Relaxed structures: SnC

One point defect at a time was put into SnC: C vacancy (site 1 of 2); Sn vacancy (site 1 of 2); H interstitial. The perfect cell has 32 atoms. Its lattice was held, and the atoms relaxed.

A neutral H interstitial in SnC (P63mc), 32-atom cell, spin-polarized, relaxed in PBEsol (VASP):
33
Lattice="3.5564 -6.1599 0 -7.1128 0 0 0 0 -11.6283" pbc="T T T"
Sn -1.819 -3.125 -9.494
Sn 1.731 -3.128 -9.506
Sn -3.597 -0.045 -9.494
Sn -0.05 -0.05 -9.492
C -3.605 -4.151 -8.784
C -0.043 -4.152 -8.773
C -5.379 -1.078 -8.784
C -1.832 -1.079 -8.791
Sn -3.59 -4.062 -6.622
Sn -0.036 -4.149 -6.592
Sn -5.295 -1.109 -6.622
Sn -1.753 -1.033 -6.601
C -1.79 -3.073 -5.86
C 1.734 -3.126 -5.852
C -3.538 -0.045 -5.86
C -3.039 -5.882 -5.626
H -2.122 -5.353 -5.249
Sn -1.815 -3.119 -3.673
Sn 1.746 -3.12 -3.672
Sn -3.591 -0.044 -3.673
Sn -0.034 -0.04 -3.569
C -1.793 -5.163 -2.899
C 1.731 -5.17 -2.941
C -3.591 -2.094 -2.949
C -0.037 -2.108 -2.941
Sn 1.742 -5.174 -0.758
Sn -3.589 -2.093 -0.765
Sn -0.035 -2.096 -0.758
Sn -1.794 -5.164 -0.741
C -1.813 -3.114 -0.033
C 1.744 -3.121 -0.046
C -3.585 -0.044 -0.033
C -0.027 -0.037 -0.043
